Ga5N2As2Sb (Cm)

This crystal was built from In5N2As2Sb (Cm; itself made from InAs by substitution) by replacing In by Ga.

Method
VASP relaxed the cell in r2SCAN, with PBE PAW potentials (N, Ga_d, As, Sb), a 520 eV cutoff, Gaussian smearing of 0.1 eV. A copy was also relaxed with PBEsol (VASP) and the machine-learned potential PET-MAD-S 1.6.

Computing times, on virtual CPUs of a shared Intel Xeon server
Method | k-points | One run
r2SCAN (VASP) | 8×8×8 | 3.5 min on 12 CPUs
PBEsol (VASP) | 8×8×8 | 2.8 min on 8 CPUs
r2SCAN-L (VASP) | 8×8×8 | 5.2 min on 6 CPUs
PET-MAD-S 1.6 | n/a | under 1 s on 1 CPU
One run is the wall time to compute the 10-atom cell from scratch, at fixed geometry with those k-points, plus any analysis of its bands, orbitals and charges, which differs between methods.

The density of states is a broadened average over interpolated bands, and can be 20% or more from the value at the Fermi level itself.

Properties
Formation energy (eV/atom): r2SCAN gives −0.177, PBEsol gives −0.114, PET-MAD-S 1.6 gives −0.168
Volume per atom (Å³): r2SCAN gives 18.47, PBEsol gives 18.30, PET-MAD-S 1.6 gives 18.36
Bulk modulus (GPa): PET-MAD-S 1.6 gives 88
Density of states at E_F (states/eV per atom): r2SCAN gives 0.09, PBEsol gives 0.11

It has no band gap in r2SCAN.

Stability
At 0 K, PET-MAD-S 1.6 finds no imaginary vibration in a supercell of 40 atoms.

Structure
data_Ga5N2As2Sb
_symmetry_space_group_name_H-M 'Cm'
_symmetry_Int_Tables_number 8
_cell_length_a 12.306
_cell_length_b 3.744
_cell_length_c 9.233
_cell_angle_alpha 90
_cell_angle_beta 119.76
_cell_angle_gamma 90
loop_
_atom_site_label
_atom_site_fract_x
_atom_site_fract_y
_atom_site_fract_z
N1 0.0051 0 0.0068
N2 0.7822 0 0.1832
As1 0.2218 0 0.8426
As2 0.4041 0 0.6031
Ga1 0.1891 0 0.0825
Ga2 0.4345 0 0.8912
Ga3 0.6174 0 0.6702
Ga4 0.8108 0 0.4132
Ga5 0.9472 0 0.1827
Sb1 0.5879 0 0.3746